Relaxed structures: Ca2Ta2O7

Films of Ca2Ta2O7 with (110) faces were cut to different thicknesses. Each has the bulk's composition, and bare surfaces. Indices refer to the conventional cell of the ordered crystal (C2/m). The in-plane lattice was held at the bulk's, and all atoms relaxed.

The (110) surface of Ca2Ta2O7 (C2/m), 5.4 Å film, relaxed in HSE06:
11
Lattice="5.5349 -0.0018 0 -0.6171 5.8777 0 0 0 17.7269" pbc="T T F"
O 1.562 1.682 6.604
O 3.642 4.106 6.602
Ca -0.226 5.629 7.235
Ta 2.437 3.038 7.464
O 1.202 4.174 8.265
O 3.382 2.181 8.863
O 0.027 0.19 9.462
Ta 4.327 1.325 10.263
Ca 0.837 4.613 10.492
O 3.122 0.256 11.125
O 5.201 2.681 11.122

The (110) surface of Ca2Ta2O7 (C2/m), 5.4 Å film, relaxed in PBEsol:
11
Lattice="5.5036 0.0001 0 -0.6116 5.8476 0 0 0 17.7269" pbc="T T F"
O 1.538 1.666 6.6
O 3.622 4.099 6.598
Ca -0.233 5.605 7.244
Ta 2.416 3.025 7.467
O 1.176 4.162 8.27
O 3.363 2.171 8.863
O 0.048 0.18 9.457
Ta 4.311 1.317 10.26
Ca 0.845 4.585 10.483
O 3.105 0.244 11.129
O 5.189 2.676 11.127

The (110) surface of Ca2Ta2O7 (C2/m), 5.4 Å film, relaxed in r2SCAN:
11
Lattice="5.5132 -0.0042 0 -0.6172 5.8639 0 0 0 17.7269" pbc="T T F"
O 1.542 1.675 6.594
O 3.619 4.101 6.592
Ca -0.239 5.62 7.23
Ta 2.418 3.029 7.464
O 1.18 4.164 8.268
O 3.368 2.174 8.863
O 0.043 0.189 9.459
Ta 4.317 1.32 10.263
Ca 0.844 4.597 10.497
O 3.116 0.248 11.135
O 5.193 2.674 11.133

The (110) surface of Ca2Ta2O7 (C2/m), 10.9 Å film, relaxed in HSE06:
22
Lattice="5.5349 -0.0018 0 -0.6171 5.8777 0 0 0 23.1566" pbc="T T F"
O 3.636 4.057 6.631
O 1.596 1.691 6.682
Ca -0.257 5.637 7.106
Ta 2.416 3.068 7.557
O 1.149 4.253 8.228
O 3.29 2.306 9.07
O 5.288 0.248 9.205
Ta 4.314 1.312 10.338
Ca 0.599 4.71 10.449
O -0.257 2.687 11.071
O 2.776 0.552 11.253
O 5.219 0.115 11.904
O 2.1 3.859 12.086
Ca 1.245 1.836 12.708
Ta 3.065 5.232 12.819
O 2.707 0.419 13.952
O 4.088 4.238 14.086
O 0.695 2.293 14.929
Ta 4.962 3.476 15.6
Ca 2.1 0.909 16.051
O 3.743 2.487 16.526
O 0.248 4.855 16.474

The (110) surface of Ca2Ta2O7 (C2/m), 10.9 Å film, relaxed in PBEsol:
22
Lattice="5.5036 0.0001 0 -0.6116 5.8476 0 0 0 23.1566" pbc="T T F"
O 3.608 4.067 6.64
O 1.568 1.693 6.688
Ca -0.269 5.63 7.122
Ta 2.388 3.073 7.573
O 1.112 4.257 8.243
O 3.265 2.317 9.086
O 5.272 0.268 9.21
Ta 4.286 1.322 10.354
Ca 0.595 4.697 10.452
O -0.262 2.701 11.104
O 2.742 0.548 11.256
O 5.208 0.118 11.901
O 2.097 3.812 12.053
Ca 1.24 1.816 12.704
Ta 3.052 5.191 12.803
O 2.678 0.398 13.947
O 4.074 4.197 14.071
O 0.723 2.257 14.914
Ta 4.95 3.441 15.584
Ca 2.104 0.883 16.035
O 3.731 2.446 16.516
O 0.267 4.82 16.469

The (110) surface of Ca2Ta2O7 (C2/m), 10.9 Å film, relaxed in r2SCAN:
22
Lattice="5.5132 -0.0042 0 -0.6172 5.8639 0 0 0 23.1566" pbc="T T F"
O 3.604 4.07 6.623
O 1.572 1.703 6.678
Ca -0.283 5.653 7.099
Ta 2.387 3.083 7.561
O 1.111 4.267 8.226
O 3.26 2.334 9.083
O 5.261 0.272 9.203
Ta 4.281 1.33 10.345
Ca 0.589 4.711 10.447
O -0.273 2.703 11.102
O 2.751 0.549 11.255
O 5.213 0.112 11.902
O 2.106 3.826 12.054
Ca 1.244 1.818 12.709
Ta 3.065 5.196 12.811
O 2.703 0.39 13.954
O 4.087 4.191 14.073
O 0.723 2.262 14.931
Ta 4.96 3.442 15.595
Ca 2.117 0.877 16.058
O 3.742 2.455 16.533
O 0.261 4.827 16.479

The (110) surface of Ca2Ta2O7 (C2/m), 16.3 Å film, relaxed in HSE06:
33
Lattice="5.5349 -0.0018 0 -0.6171 5.8777 0 0 0 28.5863" pbc="T T F"
O 3.643 4.046 6.612
O 1.58 1.695 6.672
Ca -0.253 5.625 7.099
Ta 2.42 3.064 7.542
O 1.17 4.261 8.225
O 3.297 2.283 9.042
O 5.285 0.21 9.204
Ta 4.317 1.3 10.317
Ca 0.622 4.725 10.453
O -0.235 2.688 11.009
O 2.78 0.57 11.236
O 5.216 0.117 11.923
O 2.117 3.924 12.152
Ca 1.252 1.869 12.605
Ta 3.072 5.297 12.893
O 2.684 0.556 13.924
O 3.996 4.363 14.293
O 0.391 2.295 14.663
Ta 4.92 3.429 15.693
Ca 1.823 0.982 15.982
O 0.341 4.804 16.434
O 3.393 2.732 16.664
O 0.294 2.28 17.35
O 3.31 0.163 17.578
Ca 1.836 4.003 18.133
Ta 4.293 1.549 18.269
O 3.324 2.639 19.382
O 5.313 0.566 19.544
O 1.288 4.467 20.362
Ta 0.038 5.664 21.045
Ca 2.711 3.103 21.488
O 1.495 1.155 21.914
O 4.35 4.68 21.974

The (110) surface of Ca2Ta2O7 (C2/m), 16.3 Å film, relaxed in PBEsol:
33
Lattice="5.5036 0.0001 0 -0.6116 5.8476 0 0 0 28.5863" pbc="T T F"
O 3.613 4.047 6.624
O 1.547 1.69 6.682
Ca -0.267 5.609 7.119
Ta 2.389 3.061 7.56
O 1.134 4.259 8.246
O 3.27 2.284 9.059
O 5.266 0.22 9.213
Ta 4.291 1.306 10.336
Ca 0.62 4.714 10.462
O -0.237 2.702 11.036
O 2.746 0.572 11.247
O 5.202 0.124 11.925
O 2.103 3.892 12.139
Ca 1.241 1.859 12.608
Ta 3.054 5.272 12.888
O 2.653 0.557 13.929
O 3.975 4.342 14.293
O 0.405 2.28 14.658
Ta 4.896 3.413 15.698
Ca 1.817 0.978 15.978
O 0.344 4.793 16.447
O 3.36 2.713 16.661
O 0.312 2.265 17.34
O 3.295 0.135 17.551
Ca 1.827 3.97 18.125
Ta 4.271 1.531 18.25
O 3.296 2.617 19.373
O 5.292 0.553 19.528
O 1.313 4.426 20.341
Ta 0.058 5.623 21.026
Ca 2.714 3.075 21.467
O 1.511 1.147 21.905
O 4.338 4.638 21.963

The (110) surface of Ca2Ta2O7 (C2/m), 16.3 Å film, relaxed in r2SCAN:
33
Lattice="5.5132 -0.0042 0 -0.6172 5.8639 0 0 0 28.5863" pbc="T T F"
O 3.602 4.065 6.596
O 1.546 1.712 6.661
Ca -0.286 5.645 7.086
Ta 2.382 3.085 7.538
O 1.126 4.28 8.218
O 3.262 2.315 9.045
O 5.251 0.236 9.196
Ta 4.28 1.325 10.316
Ca 0.607 4.738 10.447
O -0.256 2.714 11.028
O 2.749 0.584 11.232
O 5.202 0.127 11.917
O 2.109 3.914 12.132
Ca 1.239 1.872 12.604
Ta 3.063 5.286 12.888
O 2.672 0.562 13.922
O 3.979 4.351 14.293
O 0.39 2.281 14.665
Ta 4.895 3.416 15.698
Ca 1.823 0.971 15.982
O 0.336 4.792 16.454
O 3.373 2.711 16.67
O 0.312 2.259 17.354
O 3.317 0.128 17.559
Ca 1.837 3.968 18.139
Ta 4.295 1.514 18.27
O 3.324 2.602 19.39
O 5.313 0.523 19.541
O 1.318 4.426 20.368
Ta 0.062 5.622 21.048
Ca 2.73 3.062 21.5
O 1.515 1.13 21.925
O 4.355 4.637 21.991
